Magnetic moments of Li5Mg7Fe4 (R3m)

The starting structure is that of Li2MgIr (P-43m), with Ir replaced by Fe, and the Li on one of its sites replaced by Mg.

VASP relaxed the atoms and the lattice in PBE, with PBE PAW potentials (Li_sv, Mg, Fe_pv), a 520 eV cutoff, Gaussian smearing of 0.1 eV and 4×4×4 k-points along the computed cell's own vectors. The spins are collinear and spin–orbit coupling is left out, so no moment has an orbital part. An atom's moment is the part within a sphere round it, so the atoms' moments needn't add up to the cell's. In a test, such moments on V to Ni lay typically 0.2 to 0.4 μB from measured ordered moments. In a test, a search of spin orders like the one below ended with antiparallel spins for three in four known antiferromagnets, and with parallel ones for seven in eight ferromagnets.

Computing times, on virtual CPUs of a shared Intel Xeon server
Method | k-points | Work | Runs | Total CPU time
PBE (VASP) | 4×4×4 | 1 cell of 16 atoms, relaxed | 8 | 44 min
A total includes any relaxation, mostly from another method's geometry, and further runs for band edges, spin states, other properties or references, whose cells and meshes can differ.

The relaxed crystal lies within 0.1 Å of the higher symmetry P-43m. In a test of crystals so near a higher symmetry, about one in twenty had stopped over 1 meV per atom short of its minimum. The PBE formation energy is against the pure elements, each relaxed by the same method, and has no fitted corrections. In a test on known compounds, such values lay typically 0.05 eV per atom from measured enthalpies, and over 0.18 in one case of ten.

Net spin moment of the 16-atom cell: PBE gives 4.82 μB
Formation energy: PBE gives 0.230 eV/atom
Volume: PBE gives 17.05 Å³ per atom

In PBE the state given has antiparallel spins that don't cancel, and no gap or one of under 0.1 eV. Its spins started with sizes of 3 μB on Fe. The crystal was first relaxed from a start with parallel spins, and two other patterns of signs were then tried at that geometry. The lower lay 26 meV per atom of Fe below the first state, so it was relaxed in its turn and is the one given. The first had parallel spins, with a net moment of 9.77 μB for this cell. An order that wasn't tried may lie lower. The relaxation kept the symmetry of the atoms and their starting spins. Any distortions of under 0.02 Å were then averaged out. The crystal started in the space group P-43m and ended in R3m. That change may belong to this one state at 0 K, and need not be seen in a sample.

As the formation energy is positive, the crystal is unstable against its elements in this method.

The crystal is trigonal, R3m (No. 160, hexagonal axes), with a = 9.167 Å, c = 11.245 Å. These and the sites are of the conventional cell, and the computed one has 16 atoms.

Element | Site | Position | Spin moment in PBE (μB)
Li | 3a | 0, 0, 0.4998 | −0.01
Li | 9b | 0.0091, 0.5045, 0.2484 | −0.01
Li | 3a | 0, 0, 0.2547 | −0.01
Mg | 9b | 0.5009, 0.0019, 0.0012 | −0.01
Mg | 3a | 0, 0, 0.9970 | −0.01
Mg | 9b | 0.3375, 0.1688, 0.1664 | −0.01
Fe | 9b | 0.1666, 0.3332, 0.0843 | 2.63
Fe | 3a | 0, 0, 0.7474 | −2.55